Relaxed structures: SrCaF4

In SrCaF4, every Ca atom was replaced by Co, Cu, Zn or Cd. Each began in the structure of SrCaF4, and the atoms and the lattice relaxed within its symmetry.

SrCoF4 (Cmcm), spin-polarized, unstable to distortion according to a learned potential, relaxed in PBEsol (Quantum ESPRESSO):
{"group": "Cmcm", "cell": {"a": 4.095, "b": 15.009, "c": 5.441}, "sites": [["Co", "4c", 0, 0.091, 0.75], ["F", "4a", 0, 0, 0], ["F", "4c", 0, 0.3927, 0.25], ["F", "8f", 0, 0.1898, 0.0039], ["Sr", "4c", 0, 0.3299, 0.75]]}

SrCuF4 (Cmcm), unstable to distortion according to a learned potential, relaxed in PBEsol (Quantum ESPRESSO):
{"group": "Cmcm", "cell": {"a": 4.123, "b": 14.562, "c": 5.406}, "sites": [["Cu", "4c", 0, 0.093, 0.75], ["F", "4a", 0, 0, 0], ["F", "4c", 0, 0.4004, 0.25], ["F", "8f", 0, 0.1904, 0.0066], ["Sr", "4c", 0, 0.3365, 0.75]]}

SrZnF4 (Cmcm), unstable to distortion according to a learned potential, relaxed in r2SCAN (VASP):
{"group": "Cmcm", "cell": {"a": 4.117, "b": 14.889, "c": 5.531}, "sites": [["F", "4a", 0, 0, 0], ["F", "4c", 0, 0.3935, 0.25], ["F", "8f", 0, 0.1898, 0.0048], ["Sr", "4c", 0, 0.3326, 0.75], ["Zn", "4c", 0, 0.0925, 0.75]]}

SrCdF4 (Cmcm), unstable to distortion according to a learned potential, relaxed in PBEsol (Quantum ESPRESSO):
{"group": "Cmcm", "cell": {"a": 4.163, "b": 17.085, "c": 5.826}, "sites": [["Cd", "4c", 0, 0.091, 0.75], ["F", "4a", 0, 0, 0], ["F", "4c", 0, 0.3657, 0.25], ["F", "8f", 0, 0.1923, 0.0182], ["Sr", "4c", 0, 0.3026, 0.75]]}

SrCdF4 (Cmcm), held on the lattice of SrCaF4, relaxed in r2SCAN (VASP):
{"group": "Cmcm", "cell": {"a": 4.209, "b": 17.281, "c": 5.863}, "sites": [["Cd", "4c", 0, 0.091, 0.75], ["F", "4a", 0, 0, 0], ["F", "4c", 0, 0.3673, 0.25], ["F", "8f", 0, 0.192, 0.0163], ["Sr", "4c", 0, 0.3037, 0.75]]}

SrCdF4 (Cmcm), held on the lattice of SrCaF4, relaxed in PBEsol (Quantum ESPRESSO):
{"group": "Cmcm", "cell": {"a": 4.163, "b": 17.297, "c": 5.847}, "sites": [["Cd", "4c", 0, 0.0901, 0.75], ["F", "4a", 0, 0, 0], ["F", "4c", 0, 0.3669, 0.25], ["F", "8f", 0, 0.1922, 0.0171], ["Sr", "4c", 0, 0.3013, 0.75]]}
